Relaxed structures: Nb6AlSb

In Nb6AlSb, every Nb atom was replaced by V or Ta. Each began in the structure of Nb6AlSb, and the atoms and the lattice relaxed within its symmetry.

V6AlSb (Pm-3), held on the lattice of Nb6AlSb, relaxed in PBE (Quantum ESPRESSO) (doubtful):
{"group": "Pm-3", "cell": {"a": 5.248}, "sites": [["Al", "1b", 0.5, 0.5, 0.5], ["Sb", "1a", 0, 0, 0], ["V", "6g", 0, 0.2739, 0.5]]}
